Relaxed structures: PbCd3SeTe3

Biaxial strain was applied to PbCd3SeTe3 in the (001) plane. Positive strain is tensile. Indices refer to the conventional cell of the ordered crystal (Pmm2). The atoms and the rest of the lattice relaxed, so that the only stress is the imposed one.

PbCd3SeTe3 (Pmm2), relaxed in PBEsol (VASP):
{"group": "Pmm2", "cell": {"a": 4.662, "b": 9.15, "c": 6.636}, "sites": [["Cd", "1b", 0, 0.5, 0.0122], ["Cd", "2h", 0.5, 0.2546, 0.5074], ["Pb", "1a", 0, 0, 0.9636], ["Se", "1c", 0.5, 0, 0.7024], ["Te", "1d", 0.5, 0.5, 0.7681], ["Te", "2g", 0, 0.2571, 0.2695]]}

PbCd3SeTe3 (Pmm2), -0.5% biaxial strain in the (001) plane, relaxed in HSE06 (VASP):
{"group": "Pmm2", "cell": {"a": 4.687, "b": 9.207, "c": 6.75}, "sites": [["Cd", "1b", 0, 0.5, 0.0116], ["Cd", "2h", 0.5, 0.2534, 0.5072], ["Pb", "1a", 0, 0, 0.965], ["Se", "1c", 0.5, 0, 0.7047], ["Te", "1d", 0.5, 0.5, 0.7667], ["Te", "2g", 0, 0.2573, 0.2688]]}

PbCd3SeTe3 (Pmm2), -0.5% biaxial strain in the (001) plane, relaxed in PBEsol (VASP):
{"group": "Pmm2", "cell": {"a": 4.639, "b": 9.104, "c": 6.683}, "sites": [["Cd", "1b", 0, 0.5, 0.0124], ["Cd", "2h", 0.5, 0.2548, 0.5074], ["Pb", "1a", 0, 0, 0.9637], ["Se", "1c", 0.5, 0, 0.7024], ["Te", "1d", 0.5, 0.5, 0.7682], ["Te", "2g", 0, 0.2569, 0.2693]]}

PbCd3SeTe3 (Pmm2), -0.5% biaxial strain in the (001) plane, relaxed in r2SCAN (VASP):
{"group": "Pmm2", "cell": {"a": 4.682, "b": 9.192, "c": 6.752}, "sites": [["Cd", "1b", 0, 0.5, 0.0126], ["Cd", "2h", 0.5, 0.2542, 0.5074], ["Pb", "1a", 0, 0, 0.9635], ["Se", "1c", 0.5, 0, 0.7028], ["Te", "1d", 0.5, 0.5, 0.768], ["Te", "2g", 0, 0.2569, 0.2692]]}

PbCd3SeTe3 (Pmm2), +0.5% biaxial strain in the (001) plane, relaxed in HSE06 (VASP):
{"group": "Pmm2", "cell": {"a": 4.734, "b": 9.299, "c": 6.658}, "sites": [["Cd", "1b", 0, 0.5, 0.0115], ["Cd", "2h", 0.5, 0.2531, 0.5073], ["Pb", "1a", 0, 0, 0.9645], ["Se", "1c", 0.5, 0, 0.7045], ["Te", "1d", 0.5, 0.5, 0.7667], ["Te", "2g", 0, 0.2576, 0.2691]]}

PbCd3SeTe3 (Pmm2), +0.5% biaxial strain in the (001) plane, relaxed in PBEsol (VASP):
{"group": "Pmm2", "cell": {"a": 4.686, "b": 9.196, "c": 6.588}, "sites": [["Cd", "1b", 0, 0.5, 0.012], ["Cd", "2h", 0.5, 0.2543, 0.5075], ["Pb", "1a", 0, 0, 0.9634], ["Se", "1c", 0.5, 0, 0.7024], ["Te", "1d", 0.5, 0.5, 0.768], ["Te", "2g", 0, 0.2573, 0.2696]]}

PbCd3SeTe3 (Pmm2), +0.5% biaxial strain in the (001) plane, relaxed in r2SCAN (VASP):
{"group": "Pmm2", "cell": {"a": 4.729, "b": 9.285, "c": 6.657}, "sites": [["Cd", "1b", 0, 0.5, 0.0123], ["Cd", "2h", 0.5, 0.2538, 0.5076], ["Pb", "1a", 0, 0, 0.9631], ["Se", "1c", 0.5, 0, 0.7026], ["Te", "1d", 0.5, 0.5, 0.7678], ["Te", "2g", 0, 0.2573, 0.2695]]}

PbCd3SeTe3 (Pmm2), +1% biaxial strain in the (001) plane, relaxed in HSE06 (VASP):
{"group": "Pmm2", "cell": {"a": 4.757, "b": 9.345, "c": 6.611}, "sites": [["Cd", "1b", 0, 0.5, 0.0114], ["Cd", "2h", 0.5, 0.2529, 0.5074], ["Pb", "1a", 0, 0, 0.9642], ["Se", "1c", 0.5, 0, 0.7044], ["Te", "1d", 0.5, 0.5, 0.7667], ["Te", "2g", 0, 0.2578, 0.2692]]}

PbCd3SeTe3 (Pmm2), +1% biaxial strain in the (001) plane, relaxed in PBEsol (VASP):
{"group": "Pmm2", "cell": {"a": 4.709, "b": 9.242, "c": 6.539}, "sites": [["Cd", "1b", 0, 0.5, 0.012], ["Cd", "2h", 0.5, 0.2541, 0.5076], ["Pb", "1a", 0, 0, 0.9631], ["Se", "1c", 0.5, 0, 0.7023], ["Te", "1d", 0.5, 0.5, 0.768], ["Te", "2g", 0, 0.2575, 0.2698]]}

PbCd3SeTe3 (Pmm2), +1% biaxial strain in the (001) plane, relaxed in r2SCAN (VASP):
{"group": "Pmm2", "cell": {"a": 4.753, "b": 9.331, "c": 6.608}, "sites": [["Cd", "1b", 0, 0.5, 0.0123], ["Cd", "2h", 0.5, 0.2536, 0.5076], ["Pb", "1a", 0, 0, 0.9628], ["Se", "1c", 0.5, 0, 0.7025], ["Te", "1d", 0.5, 0.5, 0.7678], ["Te", "2g", 0, 0.2574, 0.2696]]}

PbCd3SeTe3 (Pmm2), +1% biaxial strain in the (001) plane, other dimensions held, relaxed in HSE06 (VASP):
{"group": "Pmm2", "cell": {"a": 4.757, "b": 9.345, "c": 6.705}, "sites": [["Cd", "1b", 0, 0.5, 0.0115], ["Cd", "2h", 0.5, 0.2528, 0.5072], ["Pb", "1a", 0, 0, 0.9648], ["Se", "1c", 0.5, 0, 0.7051], ["Te", "1d", 0.5, 0.5, 0.7663], ["Te", "2g", 0, 0.2578, 0.269]]}

PbCd3SeTe3 (Pmm2), +1% biaxial strain in the (001) plane, other dimensions held, relaxed in PBEsol (VASP):
{"group": "Pmm2", "cell": {"a": 4.709, "b": 9.242, "c": 6.635}, "sites": [["Cd", "1b", 0, 0.5, 0.0118], ["Cd", "2h", 0.5, 0.2539, 0.5074], ["Pb", "1a", 0, 0, 0.9639], ["Se", "1c", 0.5, 0, 0.7032], ["Te", "1d", 0.5, 0.5, 0.7674], ["Te", "2g", 0, 0.2576, 0.2695]]}

PbCd3SeTe3 (Pmm2), +1% biaxial strain in the (001) plane, other dimensions held, relaxed in r2SCAN (VASP):
{"group": "Pmm2", "cell": {"a": 4.753, "b": 9.331, "c": 6.705}, "sites": [["Cd", "1b", 0, 0.5, 0.0121], ["Cd", "2h", 0.5, 0.2532, 0.5074], ["Pb", "1a", 0, 0, 0.9637], ["Se", "1c", 0.5, 0, 0.7035], ["Te", "1d", 0.5, 0.5, 0.7672], ["Te", "2g", 0, 0.2576, 0.2693]]}
